Triclinic Si7Ge5P16 from first principles

This crystal was built from Si3N4 (P31c) by replacing N by P, then replacing 41.7% of the Si by Ge in an ordered pattern.

Method
We optimised the atoms and lattice with plane-wave r2SCAN. We then ran the hybrid HSE06 on the result.

Computing times, on virtual CPUs of a shared AMD EPYC server
Method | k-points | One run
r2SCAN | 3×3×3 | 1.7 min on 2 CPUs
r2SCAN+D3(BJ)-ATM | 3×3×3 | 58 s on 2 CPUs
HSE06 | 2×2×2 | 75 s on 2 CPUs
DD-r2SCANH | 2×2×2 | 90 s on 2 CPUs
One run is the wall time to compute the 28-atom cell from scratch, at fixed geometry with those k-points, plus any analysis of its bands, orbitals and charges, which differs between methods. One run of DD-r2SCANH leaves out the run for its permittivity.

The formation energy's elemental references include orthorhombic P.

Properties
Property | r2SCAN | HSE06
Band gap (eV) | 0.83 | 1.23
Formation energy (eV/atom) | 0.040 | n/a
Volume per atom (Å³) | 21.13 | n/a
Harmonic-mean electron mass (m_e) | 0.619 | n/a

In r2SCAN the gap is indirect; the valence edge is mainly P p.

Stability
At 0 K, r2SCAN finds no imaginary vibration at the zone centre. In r2SCAN it is unstable against its elements.

Structure
The crystal is triclinic (P1). Its primitive cell in POSCAR format:
Si7Ge5P16
1.0
9.7796 0.0524 -0.0187
-4.8445 8.4654 -0.0195
-0.0135 -0.024 7.1262
P Si Ge
16 7 5
Direct
0.0093 0.9985 0.7497
0.9907 0.9998 0.2459
0.3439 0.6697 0.1072
0.6681 0.3432 0.6064
0.3678 0.0501 0.9172
0.6901 0.6236 0.9333
0.9306 0.3084 0.9232
0.05 0.3693 0.4151
0.6282 0.6887 0.4209
0.3073 0.9281 0.4222
0.6584 0.9929 0.7589
0.3434 0.3581 0.7426
0.016 0.6632 0.7437
0.9871 0.6576 0.2584
0.3516 0.3399 0.2446
0.6624 0.0163 0.2423
0.4905 0.9154 0.997
0.433 0.511 0.9977
0.9141 0.4906 0.498
0.5111 0.4322 0.4936
0.1828 0.9172 0.6924
0.9165 0.1807 0.1931
0.816 0.7433 0.2023
0.0853 0.5722 0.0049
0.5704 0.0844 0.5028
0.7465 0.8152 0.702
0.0761 0.2589 0.6951
0.253 0.0712 0.1963